AlB12C2 (R-3m)

AlB12C2 was built from BeB12C2 (R-3m) by replacing Be by Ga, then replacing Ga by Al.

How was it computed?
PBEsol: plane-wave DFT (GPAW), gave the structure
PET-OMAD-S: machine-learned potential, relaxed for itself

Computing times, on virtual CPUs of a shared server
Method | k-points | One run
PBEsol (GPAW) | 8×8×8 | 3.1 min on 2 CPUs
r2SCAN (GPAW) | 8×8×8 | 7.9 min on 2 CPUs
PET-OMAD-S | n/a | under 1 s on 1 CPU
One run is the wall time to compute the 15-atom cell from scratch, at fixed geometry with those k-points, plus any analysis of its bands, orbitals and charges, which differs between methods.

A machine-learned potential finds that this structure, once disturbed, distorts and gains at least 40 meV per atom. The density of states is a broadened average over interpolated bands, and can be 20% or more from the value at the Fermi level itself. The formation energy's elemental references include diamond-cubic C.

What does the calculation predict?
Formation energy (eV/atom): PBEsol gives −0.036, PET-OMAD-S gives −0.050
Volume per atom (Å³): PBEsol gives 7.66, PET-OMAD-S gives 7.67
Bulk modulus (GPa): PET-OMAD-S gives 193
Density of states within 0.4 eV of E_F (states/eV per atom): PBEsol gives 0.13

It has no band gap in PBEsol, and the states at the Fermi level are mainly C p and B p.

What is known of its stability?
At 0 K, PET-OMAD-S finds it unstable, with imaginary vibration at the zone centre (down to 176i cm⁻¹).

Where are the atoms?
Trigonal, R-3m (No. 166, hexagonal axes), with a = 5.608 Å, c = 12.662 Å
Al 3b (0, 0, 1/2)
B 18h (0.1710, 0.3420, 0.0211), 18h (0.2164, 0.1082, 0.1130)
C 6c (0, 0, 0.3558)